Relaxed structures: SnSi2Ge3

One point defect at a time was put into SnSi2Ge3: Ge-on-Si antisite (site 1 of 2); O interstitial. The perfect cell has 24 atoms. Its lattice was held, and the atoms relaxed.

A neutral Ge-on-Si antisite (site 1 of 2) in SnSi2Ge3 (P3m1), 24-atom cell, relaxed in PBEsol:
{"group": "P3m1", "cell": {"a": 8.097, "c": 9.956}, "sites": [["Ge", "1a", 0, 0, 0.0082], ["Ge", "1a", 0, 0, 0.7638], ["Ge", "1b", "1/3", "2/3", 0.0831], ["Ge", "1c", "2/3", "1/3", 0.4019], ["Ge", "3d", 0.0002, 0.5001, 0.769], ["Ge", "3d", 0.167, 0.3339, 0.3992], ["Ge", "3d", 0.3382, 0.1691, 0.0846], ["Si", "1b", "1/3", "2/3", 0.3242], ["Si", "3d", 0.0001, 0.5001, 0.0081], ["Si", "3d", 0.3342, 0.1671, 0.3259], ["Sn", "1c", "2/3", "1/3", 0.6664], ["Sn", "3d", 0.1674, 0.3347, 0.664]]}

A neutral O interstitial in SnSi2Ge3 (P3m1), 24-atom cell, relaxed in PBEsol:
25
Lattice="8.0971 0 0 -4.0485 7.0123 0 0 0 9.9565" pbc="T T T"
Si 1.983 3.498 0.14
Si 6.077 3.467 0.051
Si 0.022 6.976 0.05
Si 4.062 6.978 0.056
Ge 2.051 1.129 0.793
Ge 6.092 1.135 0.811
Ge 4.048 4.642 0.808
Ge -0.026 4.656 0.855
Si 2.181 1.033 3.188
Si 6.388 1.104 3.192
Si 0.012 4.597 3.243
Si 3.964 4.751 3.211
Ge 0.26 2.248 3.932
O 5.488 2.169 4.034
Ge -2.019 5.739 4
Ge 1.978 5.867 3.953
Ge 3.726 2.567 4.176
Sn -0.081 2.279 6.559
Sn -1.984 5.785 6.625
Sn 2.045 5.877 6.593
Sn 3.788 2.415 6.783
Ge 4.06 0.017 7.625
Ge 5.981 3.436 7.616
Ge -3.994 6.977 7.638
Ge 1.774 3.596 7.748
